Relaxed structures: RbCOF3

In RbCOF3, one O atom in 4 was replaced by H, N or P. All runs used one cell of 24 atoms, in which the atoms and the lattice relaxed.

RbCOF3 (P21/c), relaxed in r2SCAN+rVV10 (our DFT code):
{"group": "P2_1/c", "cell": {"a": 5.634, "b": 7.229, "c": 8.742, "beta": 90.54}, "sites": [["C", "4e", 0.2607, 0.6993, 0.4247], ["F", "4e", 0.0407, 0.7006, 0.9145], ["F", "4e", 0.2249, 0.5626, 0.3107], ["F", "4e", 0.2305, 0.5996, 0.5604], ["O", "4e", 0.4402, 0.7067, 0.9137], ["Rb", "4e", 0.2674, 0.1573, 0.3252]]}

RbCOF3 (P21/c), relaxed in revPBE (SIESTA):
{"group": "P2_1/c", "cell": {"a": 5.836, "b": 7.72, "c": 9.434, "beta": 91.36}, "sites": [["C", "4e", 0.2643, 0.7099, 0.4248], ["F", "4e", 0.0437, 0.6946, 0.9134], ["F", "4e", 0.2221, 0.5711, 0.3225], ["F", "4e", 0.2409, 0.6225, 0.5578], ["O", "4e", 0.4393, 0.7013, 0.9084], ["Rb", "4e", 0.2715, 0.1603, 0.3254]]}

N substituting for O in RbCOF3 (P21/c), 1 in 4, spin-polarized, relaxed in r2SCAN (our DFT code):
24
Lattice="5.8385 -0.0116 -0.0075 -0.0151 7.3826 -0.0047 -0.0435 -0.005 8.744" pbc="T T T"
F 1.237 6.58 0.549
C 4.413 1.411 0.644
N 3.295 2.078 0.711
F 5.689 2.185 0.79
Rb 4.272 4.823 1.493
F 4.607 0.479 1.655
F 1.275 4.146 2.744
Rb 1.543 1.14 2.865
O 2.504 5.831 3.575
F 0.247 5.886 3.621
C 1.49 5.156 3.703
F 4.394 2.909 3.828
F 1.326 4.47 4.915
C 4.246 2.207 5.031
F 5.494 1.492 5.103
O 3.24 1.522 5.162
Rb 4.185 6.204 5.869
F 4.456 3.215 6.003
F 1.255 6.947 7.126
Rb 1.463 2.568 7.21
F 0.208 5.176 7.917
O 2.465 5.265 7.992
C 1.436 5.921 8.083
F 4.614 0.778 8.193

N substituting for O in RbCOF3 (P21/c), 1 in 4, spin-polarized, relaxed in PBEsol (our DFT code):
24
Lattice="5.8243 0.0007 -0.0437 0.0007 7.4527 0.0086 -0.0974 0.0105 8.8547" pbc="T T T"
C 4.393 1.466 0.645
F 1.322 6.599 0.551
F 5.691 2.196 0.737
N 3.292 2.161 0.774
Rb 4.207 4.894 1.485
F 4.618 0.504 1.635
F 1.247 4.202 2.814
Rb 1.553 1.162 2.898
O 2.487 5.915 3.588
C 1.473 5.236 3.749
F 0.225 5.961 3.673
F 4.329 2.89 3.847
F 1.337 4.575 4.981
F 5.463 1.515 5.146
C 4.208 2.219 5.074
O 3.204 1.528 5.239
Rb 4.12 6.273 5.908
F 4.423 3.257 6.017
F 1.201 7.024 7.242
Rb 1.48 2.609 7.314
F 0.171 5.239 8.039
O 2.436 5.312 8.028
C 1.41 5.976 8.172
F 4.441 0.856 8.281

N substituting for O in RbCOF3 (P21/c), 1 in 4, spin-polarized, relaxed in r2SCAN+rVV10 (our DFT code):
24
Lattice="5.847 -0.0232 0.0053 -0.0301 7.2373 -0.0159 -0.0248 -0.0182 8.509" pbc="T T T"
F 1.188 6.522 0.496
C 4.421 1.351 0.674
N 3.294 2.004 0.691
F 5.682 2.145 0.809
Rb 4.288 4.736 1.423
F 4.609 0.469 1.731
F 1.272 4.071 2.534
Rb 1.543 1.129 2.817
C 1.49 5.025 3.546
O 2.503 5.706 3.454
F 0.248 5.759 3.508
F 4.417 2.944 3.791
F 1.328 4.27 4.717
O 3.262 1.482 5.042
F 5.512 1.451 4.981
C 4.268 2.171 4.95
Rb 4.205 6.048 5.686
F 4.48 3.12 5.979
F 1.25 6.794 6.827
Rb 1.465 2.487 7.034
F 0.212 5.045 7.67
O 2.466 5.16 7.771
C 1.43 5.809 7.826
F 4.669 0.655 8.022

N substituting for O in RbCOF3 (P21/c), 1 in 4, spin-polarized, relaxed in revPBE (SIESTA):
24
Lattice="5.9606 0.0082 -0.0462 0.0104 7.7604 0.0082 -0.1016 0.0101 9.3546" pbc="T T T"
F 1.389 6.797 0.54
C 4.478 1.583 0.676
F 5.833 2.341 0.794
N 3.363 2.283 0.858
F 4.735 0.557 1.639
Rb 4.352 5.1 1.594
F 1.275 4.436 3.03
Rb 1.533 1.232 3.064
O 2.554 6.185 3.8
F 0.24 6.268 3.868
C 1.523 5.511 3.971
F 4.448 2.903 4.082
F 1.356 4.859 5.239
C 4.288 2.26 5.354
F 5.575 1.52 5.467
O 3.263 1.58 5.534
F 4.525 3.351 6.29
Rb 4.258 6.522 6.257
Rb 1.459 2.688 7.712
F 1.254 7.258 7.686
F 0.202 5.416 8.487
O 2.518 5.5 8.47
C 1.482 6.17 8.629
F 4.53 1.026 8.756
